Relaxed structures: TaIr

In TaIr, one Ir atom in 12 (site 2 of 2) was replaced by Pb or Bi. All runs used one cell of 24 atoms, in which the atoms and the lattice relaxed.

Pb substituting for Ir (site 2 of 2) in TaIr (Pmma), 1 in 12, relaxed in r2SCAN:
24
Lattice="-0.0354 2.8645 4.8847 -0.0354 -2.8645 4.8847 13.8633 0 -0.1008" pbc="T T T"
Ta 3.579 -0.037 0.136
Ta 8.093 0 1.571
Ta 12.568 -0.029 1.564
Ir 3.489 1.432 2.545
Ir 3.44 -1.432 2.577
Ta 5.75 -0.003 3.221
Ta 1.154 0.002 3.258
Ir 8.049 -1.432 4.006
Ir 12.648 -1.432 3.957
Ir 8.046 1.432 4.005
Ir 12.694 1.432 3.969
Ta 10.35 0.006 4.59
Ta 3.543 0.037 5.021
Pb 1.079 -1.432 5.702
Ir 5.794 -1.432 5.695
Ir 1.125 1.432 5.704
Ir 5.769 1.432 5.686
Ta 12.533 0.029 6.449
Ta 8.057 0 6.455
Ir 10.303 -1.432 7.087
Ir 10.301 1.432 7.101
Ta 1.118 -0.002 8.143
Ta 5.714 0.003 8.106
Ta 10.315 -0.006 9.475

Pb substituting for Ir (site 2 of 2) in TaIr (Pmma), 1 in 12, relaxed in PBEsol:
24
Lattice="-0.028 2.8495 4.8643 -0.028 -2.8495 4.8643 13.7934 0 -0.0799" pbc="T T T"
Ta 3.559 -0.035 0.125
Ta 8.053 0 1.567
Ta 12.507 -0.028 1.583
Ir 3.476 1.425 2.535
Ir 3.427 -1.425 2.56
Ta 1.152 0.002 3.248
Ta 5.732 -0.003 3.208
Ir 8.015 -1.425 3.995
Ir 12.589 -1.425 3.962
Ir 8.012 1.425 3.994
Ir 12.639 1.425 3.978
Ta 10.304 0.005 4.611
Ta 3.531 0.035 4.99
Pb 1.084 -1.425 5.681
Ir 5.766 -1.425 5.671
Ir 1.125 1.425 5.687
Ir 5.746 1.425 5.664
Ta 8.025 0 6.432
Ta 12.479 0.028 6.447
Ir 10.263 -1.425 7.089
Ir 10.261 1.425 7.099
Ta 1.124 -0.002 8.112
Ta 5.704 0.003 8.072
Ta 10.276 -0.005 9.475

Bi substituting for Ir (site 2 of 2) in TaIr (Pmma), 1 in 12, relaxed in r2SCAN:
24
Lattice="-0.0366 2.8658 4.8882 -0.0366 -2.8658 4.8882 13.8795 0 -0.1043" pbc="T T T"
Ta 3.595 -0.041 0.128
Ta 8.099 -0.001 1.569
Ta 12.567 -0.032 1.567
Ir 3.51 1.433 2.543
Ir 3.443 -1.433 2.576
Ta 5.763 -0.005 3.222
Ta 1.148 0.002 3.255
Ir 8.06 -1.433 4.009
Ir 12.653 -1.433 3.957
Ir 8.057 1.433 4.009
Ir 12.706 1.433 3.97
Ta 10.36 0.006 4.598
Ta 3.559 0.041 5.016
Bi 1.076 -1.433 5.702
Ir 5.804 -1.433 5.701
Ir 1.131 1.433 5.697
Ir 5.776 1.433 5.686
Ta 8.063 0.001 6.458
Ta 12.53 0.032 6.455
Ir 10.307 -1.433 7.097
Ir 10.308 1.433 7.11
Ta 1.112 -0.002 8.143
Ta 5.726 0.005 8.11
Ta 10.323 -0.006 9.487

Bi substituting for Ir (site 2 of 2) in TaIr (Pmma), 1 in 12, relaxed in PBEsol:
24
Lattice="-0.0283 2.8515 4.8677 -0.0283 -2.8515 4.8677 13.8103 0 -0.0808" pbc="T T T"
Ta 3.577 -0.039 0.12
Ta 8.061 0 1.573
Ta 12.508 -0.032 1.582
Ir 3.497 1.426 2.534
Ir 3.43 -1.426 2.56
Ta 1.147 0.002 3.243
Ta 5.745 -0.005 3.211
Ir 8.026 -1.426 4.002
Ir 12.596 -1.426 3.96
Ir 8.023 1.426 4.002
Ir 12.65 1.426 3.979
Ta 10.312 0.005 4.62
Ta 3.549 0.039 4.988
Bi 1.084 -1.426 5.68
Ir 5.777 -1.426 5.679
Ir 1.133 1.426 5.678
Ir 5.754 1.426 5.666
Ta 8.033 0 6.441
Ta 12.479 0.032 6.45
Ir 10.271 -1.426 7.098
Ir 10.271 1.426 7.111
Ta 1.118 -0.002 8.111
Ta 5.717 0.005 8.078
Ta 10.284 -0.005 9.488
